Relaxed structures: BaAl2Si2

Biaxial strain was applied to BaAl2Si2 in the (001) plane. Positive strain is tensile. The atoms and the rest of the lattice relaxed, so that the only stress is the imposed one.

BaAl2Si2 (Pnma), relaxed in PBE (VASP):
{"group": "Pnma", "cell": {"a": 10.112, "b": 4.258, "c": 10.908}, "sites": [["Al", "4c", 0.0419, 0.25, 0.8814], ["Al", "4c", 0.1001, 0.25, 0.453], ["Ba", "4c", 0.2476, 0.25, 0.175], ["Si", "4c", 0.0248, 0.75, 0.3437], ["Si", "4c", 0.1458, 0.75, 0.9591]]}

BaAl2Si2 (Pnma), -0.75% biaxial strain in the (001) plane, relaxed in PBE (VASP):
{"group": "Pnma", "cell": {"a": 10.019, "b": 4.23, "c": 10.953}, "sites": [["Al", "4c", 0.0427, 0.25, 0.8811], ["Al", "4c", 0.0993, 0.25, 0.4534], ["Ba", "4c", 0.2466, 0.25, 0.1763], ["Si", "4c", 0.0243, 0.75, 0.3431], ["Si", "4c", 0.1461, 0.75, 0.9597]]}

BaAl2Si2 (Pnma), -1.5% biaxial strain in the (001) plane, relaxed in PBE (VASP):
{"group": "Pnma", "cell": {"a": 9.943, "b": 4.198, "c": 10.996}, "sites": [["Al", "4c", 0.0433, 0.25, 0.881], ["Al", "4c", 0.0986, 0.25, 0.4537], ["Ba", "4c", 0.2459, 0.25, 0.1776], ["Si", "4c", 0.0238, 0.75, 0.3424], ["Si", "4c", 0.1465, 0.75, 0.9605]]}

BaAl2Si2 (Pnma), -2.25% biaxial strain in the (001) plane, relaxed in PBE (VASP):
{"group": "Pnma", "cell": {"a": 9.867, "b": 4.166, "c": 11.039}, "sites": [["Al", "4c", 0.0439, 0.25, 0.8808], ["Al", "4c", 0.0978, 0.25, 0.4541], ["Ba", "4c", 0.2452, 0.25, 0.1789], ["Si", "4c", 0.0233, 0.75, 0.3418], ["Si", "4c", 0.1469, 0.75, 0.9613]]}

BaAl2Si2 (Pnma), -2.25% biaxial strain in the (001) plane, other dimensions held, relaxed in PBE (VASP):
{"group": "Pnma", "cell": {"a": 9.867, "b": 4.166, "c": 10.908}, "sites": [["Al", "4c", 0.0435, 0.25, 0.8811], ["Al", "4c", 0.098, 0.25, 0.4541], ["Ba", "4c", 0.246, 0.25, 0.1778], ["Si", "4c", 0.0245, 0.75, 0.3417], ["Si", "4c", 0.1471, 0.75, 0.9609]]}
